Tetragonal Bi2Ta3NbGe4Sb2 from first principles

Bi2Ta3NbGe4Sb2 was derived from BiNb2Ge2Sb (P4mm; itself made from TiGeSb by substitution) by replacing 75% of the Nb by Ta in an ordered pattern.

How was it computed?
Structure relaxed by PBEsol in the program GPAW. Relaxed separately: the machine-learned potential PET-OMat-S.

Computing times, on virtual CPUs of a shared server
Method | k-points | One run
PBEsol (GPAW) | 6×6×6 | 5.3 min on 8 CPUs
r2SCAN (VASP) | 6×6×6 | not given
PET-OMat-S | n/a | under 1 s on 1 CPU
One run is the wall time to compute the 12-atom cell from scratch, at fixed geometry with those k-points, plus any analysis of its bands, orbitals and charges, which differs between methods.

The density of states is a broadened average over interpolated bands, and can be 20% or more from the value at the Fermi level itself. The k-mesh alone can make changes of about 3% in the density of states, so its trend here is hardly resolved.

Where are the atoms?
data_Bi2Ta3NbGe4Sb2
_symmetry_space_group_name_H-M 'I4mm'
_symmetry_Int_Tables_number 107
_cell_length_a 5.301
_cell_length_b 5.301
_cell_length_c 16.473
_cell_angle_alpha 90
_cell_angle_beta 90
_cell_angle_gamma 90
loop_
_atom_site_label
_atom_site_fract_x
_atom_site_fract_y
_atom_site_fract_z
Ge1 0.2499 0.2499 0.4997
Ta1 0 0.5 0.3787
Ta2 0 0 0.1197
Nb1 0 0 0.62
Sb1 0 0 0.3099
Sb2 0 0 0.8096
Bi1 0 0.5 0.1922

What does the calculation predict?
Property | PBEsol | PET-OMat-S
Formation energy (eV/atom) | −0.195 | −0.094
Volume per atom (Å³) | 19.29 | 20.13
Bulk modulus (GPa) | n/a | 121
Density of states within 0.4 eV of E_F (states/eV per atom) | 0.30 | n/a

It has no band gap in PBEsol.

What is known of its stability?
At 0 K, PET-OMat-S finds no imaginary vibration in a supercell of 48 atoms.